Relaxed structures: HfSSe

One point defect at a time was put into HfSSe: S vacancy (site 1 of 4); Se vacancy (site 1 of 4); Hf vacancy (site 1 of 4). The perfect cell has 36 atoms. Its lattice was held, and the atoms relaxed.

HfSSe (P3m1), relaxed in PBE+D3(BJ) (GPAW):
{"group": "P3m1", "cell": {"a": 3.661, "c": 23.635}, "sites": [["Hf", "1c", "2/3", "1/3", 0.248], ["Hf", "1c", "2/3", "1/3", 0.5075], ["Hf", "1c", "2/3", "1/3", 0.7466], ["Hf", "1c", "2/3", "1/3", 0.998], ["S", "1a", 0, 0, 0.0586], ["S", "1a", 0, 0, 0.567], ["S", "1b", "1/3", "2/3", 0.6871], ["S", "1b", "1/3", "2/3", 0.9373], ["Se", "1a", 0, 0, 0.3162], ["Se", "1a", 0, 0, 0.8157], ["Se", "1b", "1/3", "2/3", 0.1798], ["Se", "1b", "1/3", "2/3", 0.4383]]}

A neutral S vacancy (site 1 of 4) in HfSSe (P3m1), 36-atom cell, relaxed in PBE+D3(BJ) (GPAW):
{"group": "P31m", "cell": {"a": 6.341, "c": 23.635}, "sites": [["Hf", "3c", 0, 0.3333, 0.5072], ["Hf", "3c", 0, 0.3336, 0.7467], ["Hf", "3c", 0, 0.3337, 0.2475], ["Hf", "3c", 0, 0.3878, 0.0021], ["S", "1a", 0, 0, 0.6874], ["S", "2b", "1/3", "2/3", 0.6874], ["S", "2b", "1/3", "2/3", 0.9354], ["S", "3c", 0, 0.6667, 0.5668], ["S", "3c", 0, 0.7042, 0.0572], ["Se", "1a", 0, 0, 0.1795], ["Se", "1a", 0, 0, 0.438], ["Se", "2b", "1/3", "2/3", 0.1788], ["Se", "2b", "1/3", "2/3", 0.438], ["Se", "3c", 0, 0.6668, 0.3155], ["Se", "3c", 0, 0.6674, 0.8162]]}

A neutral Se vacancy (site 1 of 4) in HfSSe (P3m1), 36-atom cell, relaxed in PBE+D3(BJ) (GPAW):
{"group": "P31m", "cell": {"a": 6.341, "c": 23.635}, "sites": [["Hf", "3c", 0, 0.6145, 0.7426], ["Hf", "3c", 0, 0.6663, 0.5076], ["Hf", "3c", 0, 0.6666, 0.9983], ["Hf", "3c", 0, 0.6667, 0.2483], ["S", "1a", 0, 0, 0.0587], ["S", "1a", 0, 0, 0.5671], ["S", "2b", "1/3", "2/3", 0.0588], ["S", "2b", "1/3", "2/3", 0.5677], ["S", "3c", 0, 0.2966, 0.6878], ["S", "3c", 0, 0.3329, 0.9372], ["Se", "1a", 0, 0, 0.3165], ["Se", "2b", "1/3", "2/3", 0.3165], ["Se", "2b", "1/3", "2/3", 0.8173], ["Se", "3c", 0, 0.3333, 0.4386], ["Se", "3c", 0, 0.3333, 0.1801]]}

A neutral Hf vacancy (site 1 of 4) in HfSSe (P3m1), 36-atom cell, relaxed in PBE+D3(BJ) (GPAW):
35
Lattice="5.4917 3.1706 0 0 -6.3413 0 0 0 -23.6353" pbc="T T T"
Hf 3.611 -3.972 -23.47
S 5.183 0.503 -22.851
S 1.4 -5.402 -22.537
S 3.094 -2.217 -21.883
Se 1.575 -3.239 -19.282
Se 5.252 -3.235 -19.3
Se 3.417 -0.052 -19.302
Hf 3.42 -4.286 -17.655
Hf 1.588 -1.117 -17.661
Hf 5.246 -1.12 -17.659
S 1.59 -5.347 -16.253
S 3.42 -2.171 -16.254
S 5.251 0.998 -16.253
S 1.847 -3.172 -13.403
S 0.017 -0.001 -13.403
S 3.678 -0.001 -13.403
Hf 0.019 -4.228 -11.997
Hf 1.849 -1.057 -11.997
Hf 3.68 2.114 -11.997
Se 0.024 -2.112 -10.363
Se 3.685 -2.112 -10.362
Se 1.854 1.058 -10.363
Se 2.048 -3.121 -7.466
Se 0.217 0.052 -7.467
Se 3.878 0.052 -7.467
Hf 0.225 -4.172 -5.855
Hf 2.05 -1.006 -5.858
Hf 3.881 2.166 -5.856
Se 3.892 -2.054 -4.256
Se 0.216 -2.057 -4.238
Se 2.052 1.102 -4.233
S 2.358 -3.049 -1.65
S 4.051 0.136 -0.995
S 0.267 -5.769 -0.681
Hf 1.838 -1.294 -0.063
